Crystal record: Zr2RuRh (Fm-3m)

This crystal was modelled from Ti2RuRh (Fm-3m) by replacing Ti by Zr.

Method
The geometry is from r2SCAN (our DFT code, 500 eV cutoff) under symmetry constraints. Values from PBEsol (our DFT code) follow a separate relaxation.

Computing times, on virtual CPUs of a shared AMD EPYC server
Method | k-points | One run
r2SCAN (our DFT code) | 10×10×10 | 22 s on 1 CPU
PBEsol (our DFT code) | 10×10×10 | 16 s on 1 CPU
SCAN (VASP) | 10×10×10 | not given
HSE06 (our DFT code) | 8×8×8 | 30 s on 4 CPUs
One run is the wall time to compute the 4-atom cell from scratch, at fixed geometry with those k-points, plus any analysis of its bands, orbitals and charges, which differs between methods.

The plasma energy is the unscreened one, from the bands' slopes on the Fermi surface, which was sampled on a fine grid of its own, and not on the k-mesh. It is not the plasmon's energy, which is shifted by transitions between bands. Among metals that have been measured, Drude fits to optical data mostly come within 10% of such values for simple and noble metals. They are up to about 40% lower for transition metals and their compounds, and lower still for strongly correlated ones. The resistivity is only the part that phonons cause in a perfect, ordered crystal, by the Boltzmann equation with harmonic phonons and no thermal expansion. ABINIT's is scaled to our DFT code's PBEsol plasma energy. In tests, half of 74 compounds measured 1.1 to 2 times r2SCAN's value, or 1.2 to 2.1 times PBEsol's, in part from their defects. A quarter measured more, carbides often several times as much, and a few about a third less than was computed.

Properties
Property | Method and value
Formation energy (eV/atom) | r2SCAN gives −0.752, PBEsol gives −0.684
Volume per atom (Å³) | r2SCAN gives 17.47, PBEsol gives 17.05
Resistivity from phonons at 300 K (mean over directions), in μΩ cm | r2SCAN gives 29.5, PBEsol gives 28.2
Drude plasma energy (mean over directions), in eV | r2SCAN gives 5.17, PBEsol gives 5.13

It has no band gap in r2SCAN, and the states at the Fermi level are mainly Zr d and Rh d. It has none in HSE06 either. The hybrid M06-SX in the program VASP has no result, as it failed a test of convergence.

Stability
At 0 K, r2SCAN finds no imaginary vibration in a supercell of 256 atoms.

Structure
data_Zr2RuRh
_symmetry_space_group_name_H-M 'Fm-3m'
_symmetry_Int_Tables_number 225
_cell_length_a 6.538
_cell_length_b 6.538
_cell_length_c 6.538
_cell_angle_alpha 90
_cell_angle_beta 90
_cell_angle_gamma 90
loop_
_atom_site_label
_atom_site_fract_x
_atom_site_fract_y
_atom_site_fract_z
Zr1 0.25 0.25 0.25
Ru1 0 0 0
Rh1 0 0 0.5